Relaxed structures: ZrTaVSi6

In ZrTaVSi6, every V atom was replaced by Nb, Mo or W. Each began in the structure of ZrTaVSi6, and the atoms and the lattice relaxed within its symmetry.

ZrTaVSi6 (P2), relaxed in PBEsol (VASP):
{"group": "P2", "cell": {"a": 4.731, "b": 6.571, "c": 4.771, "beta": 119.4}, "sites": [["Si", "2e", 0.1581, 0.8367, 0.322], ["Si", "2e", 0.1633, 0.5072, 0.8467], ["Si", "2e", 0.3251, 0.1562, 0.1544], ["Ta", "1b", 0, 0.1692, 0.5], ["V", "1c", 0.5, 0.8335, 0], ["Zr", "1d", 0.5, 0.4972, 0.5]]}

ZrTaNbSi6 (P2), relaxed in PBEsol (VASP):
{"group": "P2", "cell": {"a": 4.817, "b": 6.655, "c": 4.819, "beta": 119.62}, "sites": [["Nb", "1c", 0.5, 0.8332, 0], ["Si", "2e", 0.1575, 0.5003, 0.8436], ["Si", "2e", 0.1589, 0.8372, 0.3229], ["Si", "2e", 0.3223, 0.1625, 0.1581], ["Ta", "1b", 0, 0.1676, 0.5], ["Zr", "1d", 0.5, 0.4993, 0.5]]}

ZrTaNbSi6 (P2), relaxed in PBE (CP2K):
{"group": "P2", "cell": {"a": 4.862, "b": 6.704, "c": 4.862, "beta": 119.59}, "sites": [["Nb", "1c", 0.5, 0.8332, 0], ["Si", "2e", 0.1569, 0.4999, 0.8438], ["Si", "2e", 0.1587, 0.8377, 0.3229], ["Si", "2e", 0.3216, 0.1623, 0.1578], ["Ta", "1b", 0, 0.1677, 0.5], ["Zr", "1d", 0.5, 0.4993, 0.5]]}

ZrTaMoSi6 (P2), relaxed in PBEsol (VASP):
{"group": "P2", "cell": {"a": 4.762, "b": 6.585, "c": 4.788, "beta": 119.37}, "sites": [["Mo", "1c", 0.5, 0.8328, 0], ["Si", "2e", 0.158, 0.8363, 0.3235], ["Si", "2e", 0.1582, 0.5042, 0.8457], ["Si", "2e", 0.3202, 0.1597, 0.1545], ["Ta", "1b", 0, 0.1696, 0.5], ["Zr", "1d", 0.5, 0.4973, 0.5]]}

ZrTaMoSi6 (P2), relaxed in PBE (CP2K):
{"group": "P2", "cell": {"a": 4.804, "b": 6.631, "c": 4.831, "beta": 119.32}, "sites": [["Mo", "1c", 0.5, 0.8329, 0], ["Si", "2e", 0.1577, 0.5039, 0.8458], ["Si", "2e", 0.1578, 0.8367, 0.3237], ["Si", "2e", 0.3197, 0.1595, 0.1542], ["Ta", "1b", 0, 0.1696, 0.5], ["Zr", "1d", 0.5, 0.4973, 0.5]]}

ZrTaWSi6 (P2), relaxed in PBE (CP2K):
{"group": "P2", "cell": {"a": 4.803, "b": 6.624, "c": 4.825, "beta": 119.32}, "sites": [["Si", "2e", 0.1567, 0.5036, 0.845], ["Si", "2e", 0.1581, 0.8366, 0.3234], ["Si", "2e", 0.3194, 0.16, 0.1553], ["Ta", "1b", 0, 0.1685, 0.5], ["W", "1c", 0.5, 0.8328, 0], ["Zr", "1d", 0.5, 0.4983, 0.5]]}
